Co2Pt2Ni4Si3Ge (I4mm)

This crystal was derived from PdPtNi2Ge2 (P4mm) by replacing Pd by Co, then replacing 75% of the Ge by Si in an ordered pattern.

Method
We optimised the atoms and lattice with plane-wave r2SCAN in VASP, keeping the symmetry. For comparison we relaxed it with PBEsol (VASP) and the machine-learned potential PET-OMat-S.

Computing times, on virtual CPUs of a shared Intel Xeon server
Method | k-points | One run
r2SCAN (VASP) | 7×7×7 | not given
r2SCAN (GPAW) | 7×7×7 | 6.4 min on 8 CPUs
PBEsol (VASP) | 7×7×7 | not given
PET-OMat-S | n/a | under 1 s on 1 CPU
One run is the wall time to compute the 12-atom cell from scratch, at fixed geometry with those k-points, plus any analysis of its bands, orbitals and charges, which differs between methods.

The properties listed below are for a state with no moment on Co or Ni. The density of states is a broadened average over interpolated bands, and can be 20% or more from the value at the Fermi level itself.

Properties
Method | Formation energy (eV/atom) | Volume per atom (Å³) | Bulk modulus (GPa) | Density of states within 0.4 eV of E_F (states/eV per atom)
r2SCAN | −0.407 | 12.10 | n/a | 0.68
PBEsol | −0.509 | 12.00 | n/a | 0.69
PET-OMat-S | −0.446 | 12.40 | 194 | n/a

It has no band gap in r2SCAN, and the states at the Fermi level are mainly Co d and Ni d.

Stability
At 0 K, PET-OMat-S finds no imaginary vibration in a supercell of 48 atoms.

Structure
The crystal is tetragonal (I4mm). Its primitive cell in POSCAR format:
Co2Pt2Ni4Si3Ge
1.0
-3.474 3.474 0
-3.474 -3.474 0
3.474 0 6.017
Ni Si Ge Co Pt
4 3 1 2 2
Direct
0.7519 0.7484 0.0003
0.2484 0.2519 0.0003
0.2484 0.7484 0.0003
0.7519 0.2519 0.0003
0.3711 0.3711 0.7421
0.8711 0.8711 0.7421
0.1244 0.6244 0.2489
0.6266 0.1267 0.2533
0.182 0.182 0.364
0.682 0.682 0.364
0.317 0.817 0.6341
0.8237 0.3237 0.6474